Computed properties of Cr3Pt3Au2 (Cmmm)

This crystal was modelled from Cr3Pt5 (Cmmm) by replacing 40% of the Pt by Au in an ordered pattern.

How was it computed?
The DFT code relaxed the cell in r2SCAN, with the DFT code's soft PAW datasets, plane waves to 500 eV, Gaussian smearing of 0.1 eV. A copy was also relaxed with the hybrid HSE06 and PBEsol.

Computing times, on virtual CPUs of a shared AMD EPYC server
Method | k-points | One run
r2SCAN | 7×7×10 | 84 s on 2 CPUs
PBEsol | 7×7×10 | 1.9 min on 1 CPU
HSE06 | 6×6×8 | 58 s on 12 CPUs
PBEsol+DMFT (w2dynamics) | 8×6×6 | not given
One run is the wall time to compute the 8-atom cell from scratch, at fixed geometry with those k-points, plus any analysis of its bands, orbitals and charges, which differs between methods. DMFT's k-points and times are for primitive cells, which can have fewer atoms, and one run covers its bands and all the iterations of its loop.

r2SCAN tends to overstate a metal's moments. HSE06 tends to make a metal's bands too wide and its moments too large, so a GGA is often nearer to measurement. The density of states is a broadened average over interpolated bands, and can be 20% or more from the value at the Fermi level itself. Bulk Cr3Pt3Au2 was computed with parallel spins. At its relaxed geometry under PBEsol, the lower of two antiparallel starts ends about 220 meV per magnetic atom lower, so the moment, gap and stability given are not the ground state's.

Where are the atoms?
The crystal is orthorhombic (Cmmm). Its primitive cell in extended XYZ format, in Å:
8
Lattice="3.983 -3.8425 0 3.983 3.8425 0 0 0 4.0894" pbc="T T T"
Cr 0 0 0
Cr 2.164 0 2.045
Cr 5.802 0 2.045
Pt 3.983 0 0
Pt 3.983 -2.096 2.045
Pt 3.983 2.096 2.045
Au 1.991 1.921 0
Au 1.991 -1.921 0

What is known of its stability?
At 0 K, PBEsol finds no imaginary vibration at the zone centre.

What does the calculation predict?
Property | Method and value
Formation energy (eV/atom) | r2SCAN gives −0.150, HSE06 gives −0.224, PBEsol gives 0.070
Spin moment per atom (μB) | r2SCAN gives 1.48, HSE06 gives 1.54, PBEsol gives 1.26
Volume per atom (Å³) | r2SCAN gives 15.65, HSE06 gives 15.84, PBEsol gives 14.96
Bulk modulus (GPa) | r2SCAN gives 173, PBEsol gives 171
Density of states within 0.4 eV of E_F (states/eV per atom) | r2SCAN gives 0.72, HSE06 gives 0.38, PBEsol gives 1.06

It has no band gap in r2SCAN, and the states at the Fermi level are mainly Cr d and Pt d. It has none in HSE06 either. Dynamical mean-field theory (PBEsol+DMFT in w2dynamics; U = 4.5 eV and J = 0.7 eV on Cr d) describes the paramagnet at 600 K. Such results depend on U and J. The paramagnet is a bad metal, in which d electrons of Cr scatter too strongly to form quasiparticles, so it has no mass enhancement. It has unscreened d moments of up to 4.1 μB.